Relaxed structures: InAl5N4As2

One point defect at a time was put into InAl5N4As2: As vacancy (next to 3 Al and 1 In); As vacancy (next to 4 Al). The perfect cell has 48 atoms. Its lattice was held, and the atoms relaxed.

InAl5N4As2 (R3), relaxed in SG4 (VASP):
{"group": "R3", "cell": {"a": 6.013, "c": 18.093}, "sites": [["Al", "3a", 0, 0, 0.293], ["Al", "3a", 0, 0, 0.9801], ["Al", "9b", 0.0005, 0.6971, 0.517], ["As", "3a", 0, 0, 0.1196], ["As", "3a", 0, 0, 0.7882], ["In", "3a", 0, 0, 0.6474], ["N", "3a", 0, 0, 0.5214], ["N", "9b", 0.0008, 0.6129, 0.6198]]}

A neutral As vacancy (next to 3 Al and 1 In) in InAl5N4As2 (R3), 48-atom cell, spin-polarized, relaxed in r2SCAN (our DFT code):
{"group": "R3", "cell": {"a": 12.032, "c": 18.128}, "sites": [["Al", "3a", 0, 0, 0.2863], ["Al", "3a", 0, 0, 0.9882], ["Al", "9b", 0.0013, 0.651, 0.5158], ["Al", "9b", 0.0053, 0.1551, 0.5151], ["Al", "9b", 0.0145, 0.1555, 0.8542], ["Al", "9b", 0.1598, 0.4735, 0.8497], ["Al", "9b", 0.1657, 0.8316, 0.6273], ["Al", "9b", 0.1658, 0.3343, 0.3125], ["As", "3a", 0, 0, 0.1268], ["As", "9b", 0.1672, 0.8325, 0.1217], ["As", "9b", 0.1746, 0.3511, 0.4522], ["In", "3a", 0, 0, 0.6516], ["In", "9b", 0.002, 0.5001, 0.6476], ["N", "3a", 0, 0, 0.5172], ["N", "9b", 0.0018, 0.1976, 0.6167], ["N", "9b", 0.0138, 0.5054, 0.5207], ["N", "9b", 0.0239, 0.1679, 0.2849], ["N", "9b", 0.0275, 0.6683, 0.2846], ["N", "9b", 0.1649, 0.0298, 0.9573]]}

A neutral As vacancy (next to 3 Al and 1 In) in InAl5N4As2 (R3), 48-atom cell, spin-polarized, relaxed in PBEsol (our DFT code):
{"group": "R3", "cell": {"a": 12.038, "c": 18.112}, "sites": [["Al", "3a", 0, 0, 0.2862], ["Al", "3a", 0, 0, 0.9888], ["Al", "9b", 0.0012, 0.651, 0.5157], ["Al", "9b", 0.0057, 0.1553, 0.5155], ["Al", "9b", 0.0146, 0.1543, 0.8538], ["Al", "9b", 0.1593, 0.4729, 0.8495], ["Al", "9b", 0.1656, 0.334, 0.3122], ["Al", "9b", 0.1659, 0.8313, 0.6273], ["As", "3a", 0, 0, 0.127], ["As", "9b", 0.1674, 0.8324, 0.1214], ["As", "9b", 0.1741, 0.351, 0.452], ["In", "3a", 0, 0, 0.6527], ["In", "9b", 0.0024, 0.5003, 0.6472], ["N", "3a", 0, 0, 0.5175], ["N", "9b", 0.0018, 0.1972, 0.6175], ["N", "9b", 0.0146, 0.5056, 0.5203], ["N", "9b", 0.0231, 0.1679, 0.285], ["N", "9b", 0.0269, 0.6685, 0.285], ["N", "9b", 0.1643, 0.0292, 0.9574]]}

A neutral As vacancy (next to 4 Al) in InAl5N4As2 (R3), 48-atom cell, relaxed in r2SCAN (our DFT code):
{"group": "R3", "cell": {"a": 12.032, "c": 18.128}, "sites": [["Al", "3a", 0, 0, 0.3409], ["Al", "3a", 0, 0, 0.9496], ["Al", "9b", 0.0045, 0.5008, 0.2868], ["Al", "9b", 0.0188, 0.6814, 0.8506], ["Al", "9b", 0.0237, 0.198, 0.8495], ["Al", "9b", 0.1504, 0.0158, 0.1987], ["Al", "9b", 0.1541, 0.0067, 0.504], ["Al", "9b", 0.1675, 0.8306, 0.3131], ["As", "3a", 0, 0, 0.7995], ["As", "9b", 0.0269, 0.5102, 0.7915], ["As", "9b", 0.1674, 0.8287, 0.4525], ["In", "3a", 0, 0, 0.6532], ["In", "9b", 0.0013, 0.5025, 0.6513], ["N", "3a", 0, 0, 0.4682], ["N", "9b", 0.0011, 0.6946, 0.6189], ["N", "9b", 0.0275, 0.163, 0.3009], ["N", "9b", 0.1488, 0.4786, 0.2759], ["N", "9b", 0.1699, 0.0252, 0.9511], ["N", "9b", 0.1742, 0.3511, 0.858]]}

A neutral As vacancy (next to 4 Al) in InAl5N4As2 (R3), 48-atom cell, relaxed in PBEsol (our DFT code):
{"group": "R3", "cell": {"a": 12.038, "c": 18.112}, "sites": [["Al", "3a", 0, 0, 0.3442], ["Al", "3a", 0, 0, 0.95], ["Al", "9b", 0.0045, 0.5007, 0.2863], ["Al", "9b", 0.0188, 0.681, 0.8505], ["Al", "9b", 0.0244, 0.1988, 0.8493], ["Al", "9b", 0.1487, 0.0161, 0.1995], ["Al", "9b", 0.1538, 0.0069, 0.5035], ["Al", "9b", 0.1674, 0.8308, 0.3125], ["As", "3a", 0, 0, 0.7984], ["As", "9b", 0.0274, 0.5093, 0.7917], ["As", "9b", 0.1672, 0.8283, 0.4522], ["In", "3a", 0, 0, 0.6527], ["In", "9b", 0.0009, 0.5026, 0.6513], ["N", "3a", 0, 0, 0.4652], ["N", "9b", 0.0011, 0.694, 0.6193], ["N", "9b", 0.027, 0.1625, 0.302], ["N", "9b", 0.1506, 0.4803, 0.276], ["N", "9b", 0.1696, 0.0245, 0.9511], ["N", "9b", 0.1747, 0.3523, 0.8579]]}

A neutral As vacancy (next to 4 Al) in InAl5N4As2 (R3), 48-atom cell, relaxed in SG4 (VASP):
{"group": "R3", "cell": {"a": 12.027, "c": 18.093}, "sites": [["Al", "3a", 0, 0, 0.3446], ["Al", "3a", 0, 0, 0.9492], ["Al", "9b", 0.0043, 0.5005, 0.2852], ["Al", "9b", 0.0189, 0.6808, 0.8508], ["Al", "9b", 0.0249, 0.1993, 0.8495], ["Al", "9b", 0.1482, 0.0163, 0.2], ["Al", "9b", 0.1536, 0.0072, 0.5038], ["Al", "9b", 0.1673, 0.8308, 0.3119], ["As", "3a", 0, 0, 0.798], ["As", "9b", 0.0278, 0.509, 0.7918], ["As", "9b", 0.167, 0.8282, 0.4521], ["In", "3a", 0, 0, 0.6524], ["In", "9b", 0.0007, 0.5028, 0.6513], ["N", "3a", 0, 0, 0.4653], ["N", "9b", 0.0013, 0.6944, 0.6195], ["N", "9b", 0.0276, 0.1623, 0.3023], ["N", "9b", 0.1504, 0.4799, 0.2761], ["N", "9b", 0.1695, 0.0245, 0.9512], ["N", "9b", 0.175, 0.3528, 0.858]]}
